Relaxed structures: AlBNSb

Hydrostatic pressure was applied to AlBNSb. The atoms and the lattice relaxed at each pressure.

AlBNSb (Pmm2), at 1.5 GPa, relaxed in PBE+D3(BJ) (VASP):
{"group": "Pmm2", "cell": {"a": 2.83, "b": 5.365, "c": 7.975}, "sites": [["Al", "1c", 0.5, 0, 0.5302], ["Al", "1d", 0.5, 0.5, 0.0838], ["B", "1a", 0, 0, 0.2235], ["B", "1b", 0, 0.5, 0.4022], ["N", "1b", 0, 0.5, 0.2347], ["N", "1c", 0.5, 0, 0.2923], ["Sb", "1a", 0, 0, 0.9321], ["Sb", "1d", 0.5, 0.5, 0.6345]]}

AlBNSb (Pmm2), at 3 GPa, relaxed in PBE+D3(BJ) (VASP):
{"group": "Pmm2", "cell": {"a": 2.823, "b": 5.292, "c": 7.9}, "sites": [["Al", "1c", 0.5, 0, 0.5295], ["Al", "1d", 0.5, 0.5, 0.0835], ["B", "1a", 0, 0, 0.2213], ["B", "1b", 0, 0.5, 0.4048], ["N", "1b", 0, 0.5, 0.2357], ["N", "1c", 0.5, 0, 0.2901], ["Sb", "1a", 0, 0, 0.9281], ["Sb", "1d", 0.5, 0.5, 0.6404]]}

AlBNSb (Pmm2), at 4.5 GPa, relaxed in PBE+D3(BJ) (VASP) (doubtful: the cells may differ in a second way, such as a distortion that only some of them made, so their differences needn't come from the stated change):
{"group": "Pmm2", "cell": {"a": 2.816, "b": 5.377, "c": 7.612}, "sites": [["Al", "1c", 0.5, 0, 0.5592], ["Al", "1d", 0.5, 0.5, 0.0549], ["B", "1a", 0, 0, 0.2393], ["B", "1b", 0, 0.5, 0.3889], ["N", "1b", 0, 0.5, 0.2139], ["N", "1c", 0.5, 0, 0.3095], ["Sb", "1a", 0, 0, 0.9345], ["Sb", "1d", 0.5, 0.5, 0.6331]]}
